Crystal record: TaTiWMo (Pmmm)

This crystal was derived from Ta2WMo (Immm; itself made from W by substitution) by making a 2 + 2 superlattice of Ta and Ti (001) planes (on the ordered crystal's own axes).

Method
r2SCAN: meta-GGA DFT (VASP), gave the structure
PBEsol: plane-wave DFT (GPAW), relaxed for itself
PET-OMAD-S: machine-learned potential, relaxed for itself
AM05: plane-wave DFT (VASP), relaxed for itself

Computing times, on virtual CPUs of a shared server
Method | k-points | One run
r2SCAN (VASP) | 10×7×2 | not given
PBEsol (GPAW) | 10×7×2 | 6.8 min on 8 CPUs
AM05 (VASP) | 10×7×2 | not given
PET-OMAD-S | n/a | under 1 s on 1 CPU
One run is the wall time to compute the 16-atom cell from scratch, at fixed geometry with those k-points, plus any analysis of its bands, orbitals and charges, which differs between methods.

The density of states is a broadened average over interpolated bands, and can be 20% or more from the value at the Fermi level itself.

Structure
The crystal is orthorhombic, Pmmm (No. 47), with a = 3.210 Å, b = 4.590 Å, c = 17.788 Å. Its sites are Mo 2q (0, 0, 0.2537), 1f (1/2, 1/2, 0), 1h (1/2, 1/2, 1/2); Ti 2s (1/2, 0, 0.3733), 2r (0, 1/2, 0.3815); Ta 2s (1/2, 0, 0.1289), 2r (0, 1/2, 0.1257); W 2t (1/2, 1/2, 0.2542), 1a (0, 0, 0), 1c (0, 0, 1/2).

Properties
Property | Method and value
Formation energy (eV/atom) | r2SCAN gives −0.053, PBEsol gives −0.063, PET-OMAD-S gives −0.060, AM05 gives −0.054
Volume per atom (Å³) | r2SCAN gives 16.38, PBEsol gives 16.00, PET-OMAD-S gives 15.97, AM05 gives 15.88
Bulk modulus (GPa) | PET-OMAD-S gives 201
Density of states within 0.4 eV of E_F (states/eV per atom) | r2SCAN gives 0.93, PBEsol gives 0.96, AM05 gives 0.95

It has no band gap in r2SCAN.

Stability
At 0 K, PET-OMAD-S finds no imaginary vibration in a supercell of 64 atoms.